Relaxed structures: ZnTe

Biaxial strain was applied to ZnTe in the (10-10) plane. Positive strain is tensile. The atoms and the rest of the lattice relaxed, so that the only stress is the imposed one.

ZnTe (P6422), relaxed in SG4 (VASP):
{"group": "P6_422", "cell": {"a": 4.253, "c": 9.554}, "sites": [["Te", "3d", 0, 0.5, "5/6"], ["Zn", "3c", 0, 0.5, "1/3"]]}

ZnTe (P6422), relaxed in AM05 (VASP):
{"group": "P6_422", "cell": {"a": 4.279, "c": 9.593}, "sites": [["Te", "3d", 0, 0.5, "5/6"], ["Zn", "3c", 0, 0.5, "1/3"]]}

ZnTe (P6422), -1% biaxial strain in the (10-10) plane, relaxed in HSE06 (VASP):
{"group": "C222", "cell": {"a": 4.269, "b": 7.525, "c": 9.628}, "sites": [["Te", "2c", 0, 0.5, 0.5], ["Te", "4k", 0.25, 0.25, 0.1663], ["Zn", "2b", 0, 0.5, 0], ["Zn", "4k", 0.25, 0.25, 0.6658]]}

ZnTe (P6422), -1% biaxial strain in the (10-10) plane, relaxed in PBEsol (Quantum ESPRESSO):
{"group": "C222", "cell": {"a": 4.223, "b": 7.45, "c": 9.468}, "sites": [["Te", "2c", 0, 0.5, 0.5], ["Te", "4k", 0.25, 0.25, 0.1663], ["Zn", "2b", 0, 0.5, 0], ["Zn", "4k", 0.25, 0.25, 0.6655]]}

ZnTe (P6422), -1% biaxial strain in the (10-10) plane, relaxed in r2SCAN (VASP):
{"group": "C222", "cell": {"a": 4.254, "b": 7.498, "c": 9.617}, "sites": [["Te", "2c", 0, 0.5, 0.5], ["Te", "4k", 0.25, 0.25, 0.1664], ["Zn", "2b", 0, 0.5, 0], ["Zn", "4k", 0.25, 0.25, 0.6659]]}

ZnTe (P6422), -1% biaxial strain in the (10-10) plane, relaxed in SG4 (VASP):
{"group": "C222", "cell": {"a": 4.21, "b": 7.43, "c": 9.458}, "sites": [["Te", "2c", 0, 0.5, 0.5], ["Te", "4k", 0.25, 0.25, 0.1663], ["Zn", "2b", 0, 0.5, 0], ["Zn", "4k", 0.25, 0.25, 0.6655]]}

ZnTe (P6422), -2% biaxial strain in the (10-10) plane, relaxed in HSE06 (VASP):
{"group": "C222", "cell": {"a": 4.226, "b": 7.584, "c": 9.531}, "sites": [["Te", "2c", 0, 0.5, 0.5], ["Te", "4k", 0.25, 0.25, 0.166], ["Zn", "2b", 0, 0.5, 0], ["Zn", "4k", 0.25, 0.25, 0.6646]]}

ZnTe (P6422), -2% biaxial strain in the (10-10) plane, relaxed in PBEsol (Quantum ESPRESSO):
{"group": "C222", "cell": {"a": 4.18, "b": 7.514, "c": 9.372}, "sites": [["Te", "2c", 0, 0.5, 0.5], ["Te", "4k", 0.25, 0.25, 0.1659], ["Zn", "2b", 0, 0.5, 0], ["Zn", "4k", 0.25, 0.25, 0.6643]]}

ZnTe (P6422), -2% biaxial strain in the (10-10) plane, relaxed in r2SCAN (VASP):
{"group": "C222", "cell": {"a": 4.211, "b": 7.559, "c": 9.52}, "sites": [["Te", "2c", 0, 0.5, 0.5], ["Te", "4k", 0.25, 0.25, 0.1661], ["Zn", "2b", 0, 0.5, 0], ["Zn", "4k", 0.25, 0.25, 0.6647]]}

ZnTe (P6422), -2% biaxial strain in the (10-10) plane, relaxed in SG4 (VASP):
{"group": "C222", "cell": {"a": 4.168, "b": 7.495, "c": 9.363}, "sites": [["Te", "2c", 0, 0.5, 0.5], ["Te", "4k", 0.25, 0.25, 0.1659], ["Zn", "2b", 0, 0.5, 0], ["Zn", "4k", 0.25, 0.25, 0.6642]]}

ZnTe (P6422), -3% biaxial strain in the (10-10) plane, relaxed in HSE06 (VASP):
{"group": "C222", "cell": {"a": 4.183, "b": 7.644, "c": 9.434}, "sites": [["Te", "2c", 0, 0.5, 0.5], ["Te", "4k", 0.25, 0.25, 0.1657], ["Zn", "2b", 0, 0.5, 0], ["Zn", "4k", 0.25, 0.25, 0.6634]]}

ZnTe (P6422), -3% biaxial strain in the (10-10) plane, relaxed in PBEsol (Quantum ESPRESSO):
{"group": "C222", "cell": {"a": 4.137, "b": 7.581, "c": 9.276}, "sites": [["Te", "2c", 0, 0.5, 0.5], ["Te", "4k", 0.25, 0.25, 0.1655], ["Zn", "2b", 0, 0.5, 0], ["Zn", "4k", 0.25, 0.25, 0.6628]]}

ZnTe (P6422), -3% biaxial strain in the (10-10) plane, relaxed in r2SCAN (VASP):
{"group": "C222", "cell": {"a": 4.168, "b": 7.622, "c": 9.423}, "sites": [["Te", "2c", 0, 0.5, 0.5], ["Te", "4k", 0.25, 0.25, 0.166], ["Zn", "2b", 0, 0.5, 0], ["Zn", "4k", 0.25, 0.25, 0.6632]]}

ZnTe (P6422), -3% biaxial strain in the (10-10) plane, relaxed in SG4 (VASP):
{"group": "C222", "cell": {"a": 4.125, "b": 7.563, "c": 9.267}, "sites": [["Te", "2c", 0, 0.5, 0.5], ["Te", "4k", 0.25, 0.25, 0.1656], ["Zn", "2b", 0, 0.5, 0], ["Zn", "4k", 0.25, 0.25, 0.6626]]}

ZnTe (P6422), -3% biaxial strain in the (10-10) plane, relaxed in AM05 (VASP):
{"group": "C222", "cell": {"a": 4.151, "b": 7.593, "c": 9.306}, "sites": [["Te", "2c", 0, 0.5, 0.5], ["Te", "4k", 0.25, 0.25, 0.1657], ["Zn", "2b", 0, 0.5, 0], ["Zn", "4k", 0.25, 0.25, 0.663]]}

ZnTe (P6422), -3% biaxial strain in the (10-10) plane, other dimensions held, relaxed in HSE06 (VASP):
{"group": "C222", "cell": {"a": 4.183, "b": 7.469, "c": 9.434}, "sites": [["Te", "2c", 0, 0.5, 0.5], ["Te", "4k", 0.25, 0.25, 0.1661], ["Zn", "2b", 0, 0.5, 0], ["Zn", "4k", 0.25, 0.25, 0.6648]]}

ZnTe (P6422), -3% biaxial strain in the (10-10) plane, other dimensions held, relaxed in PBEsol (Quantum ESPRESSO):
{"group": "C222", "cell": {"a": 4.137, "b": 7.388, "c": 9.276}, "sites": [["Te", "2c", 0, 0.5, 0.5], ["Te", "4k", 0.25, 0.25, 0.166], ["Zn", "2b", 0, 0.5, 0], ["Zn", "4k", 0.25, 0.25, 0.6646]]}

ZnTe (P6422), -3% biaxial strain in the (10-10) plane, other dimensions held, relaxed in r2SCAN (VASP):
{"group": "C222", "cell": {"a": 4.168, "b": 7.442, "c": 9.423}, "sites": [["Te", "2c", 0, 0.5, 0.5], ["Te", "4k", 0.25, 0.25, 0.1662], ["Zn", "2b", 0, 0.5, 0], ["Zn", "4k", 0.25, 0.25, 0.6648]]}

ZnTe (P6422), -3% biaxial strain in the (10-10) plane, other dimensions held, relaxed in SG4 (VASP):
{"group": "C222", "cell": {"a": 4.125, "b": 7.366, "c": 9.267}, "sites": [["Te", "2c", 0, 0.5, 0.5], ["Te", "4k", 0.25, 0.25, 0.166], ["Zn", "2b", 0, 0.5, 0], ["Zn", "4k", 0.25, 0.25, 0.6644]]}
